CdZnHf4O10 (Amm2)

CdZnHf4O10 was derived from CdZnSn4O10 (Amm2; itself made from ZnSn2O5 by substitution) by replacing Sn by Hf.

How was it computed?
The geometry is from r2SCAN (VASP, 520 eV cutoff) under symmetry constraints. Single-point runs followed with the hybrid HSE06@PBE (GPAW). Values from PBEsol (VASP) follow a separate relaxation.

Computing times, on virtual CPUs of a shared AMD EPYC server
Method | k-points | One run
r2SCAN (VASP) | 3×8×8 | not given
r2SCAN (GPAW) | 3×8×8 | 34 min on 8 CPUs
PBEsol (VASP) | 3×8×8 | not given
LAK (VASP) | 3×8×8 | not given
HSE06@PBE (GPAW) | 2×5×5 | 21 min on 8 CPUs
One run is the wall time to compute the 16-atom cell from scratch, at fixed geometry with those k-points, plus any analysis of its bands, orbitals and charges, which differs between methods.

Where are the atoms?
The crystal is orthorhombic (Amm2). Its primitive cell in fractional coordinates:
a, b, c = 10.723, 5.571, 5.571 Å; α, β, γ = 41.4°, 90°, 90°
O 0.5 0.7991 0.7991
O 0 0.2228 0.2228
O 0.6986 0.3069 0.3069
O 0.8141 0.6892 0.6892
O 0.1859 0.6892 0.6892
O 0.3014 0.3069 0.3069
O 0.1344 0.9495 0.9495
O 0.35 0.0448 0.0448
O 0.8656 0.9495 0.9495
O 0.65 0.0448 0.0448
Zn 0 0.8208 0.8208
Cd 0.5 0.1834 0.1834
Hf 0.1769 0.1352 0.1352
Hf 0.3105 0.8613 0.8613
Hf 0.6895 0.8613 0.8613
Hf 0.8231 0.1352 0.1352

What is known of its stability?
At 0 K, the machine-learned potential MACE-MPA-0 finds no imaginary vibration in a supercell of 64 atoms.

What does the calculation predict?
Property | Method and value
Band gap (eV) | r2SCAN gives 4.14, HSE06@PBE gives 5.26, PBEsol gives 3.56
Formation energy (eV/atom) | r2SCAN gives −3.244, PBEsol gives −3.010
Volume per atom (Å³) | r2SCAN gives 13.76, PBEsol gives 13.68
Harmonic-mean electron mass (m_e) | r2SCAN gives 0.503, PBEsol gives 0.493

In r2SCAN the gap is nearly direct; the valence edge is mainly O p.